Relaxed structures: Ti2N2ClBr

One point defect at a time was put into Ti2N2ClBr: N-on-Cl antisite; Ti vacancy (site 2 of 2). The perfect cell has 24 atoms. Its lattice was held, and the atoms relaxed.

A neutral N-on-Cl antisite in Ti2N2ClBr (R3m), 24-atom cell, relaxed in PBE+D3(BJ) (VASP):
{"group": "R3m", "cell": {"a": 6.794, "c": 27.564}, "sites": [["Br", "3a", 0, 0, 0.3872], ["Br", "9b", 0.1669, 0.3339, 0.722], ["Cl", "9b", 0.1684, 0.3367, 0.9458], ["N", "3a", 0, 0, 0.1991], ["N", "3a", 0, 0, 0.5759], ["N", "3a", 0, 0, 0.7999], ["N", "9b", 0.1705, 0.341, 0.1393], ["N", "9b", 0.1832, 0.3665, 0.5294], ["Ti", "3a", 0, 0, 0.1301], ["Ti", "3a", 0, 0, 0.8889], ["Ti", "9b", 0.003, 0.5015, 0.1233], ["Ti", "9b", 0.1782, 0.3564, 0.2132]]}

A neutral Ti vacancy (site 2 of 2) in Ti2N2ClBr (R3m), 24-atom cell, spin-polarized, relaxed in PBE+D3(BJ) (VASP):
{"group": "R3m", "cell": {"a": 6.794, "c": 27.564}, "sites": [["Br", "3a", 0, 0, 0.3874], ["Br", "9b", 0.1668, 0.3336, 0.7201], ["Cl", "3a", 0, 0, 0.6121], ["Cl", "9b", 0.1693, 0.3385, 0.9395], ["N", "3a", 0, 0, 0.1973], ["N", "3a", 0, 0, 0.8033], ["N", "9b", 0.0067, 0.5034, 0.8029], ["N", "9b", 0.0319, 0.516, 0.1963], ["Ti", "3a", 0, 0, 0.1224], ["Ti", "9b", 0.004, 0.502, 0.8809], ["Ti", "9b", 0.1669, 0.3338, 0.4601]]}
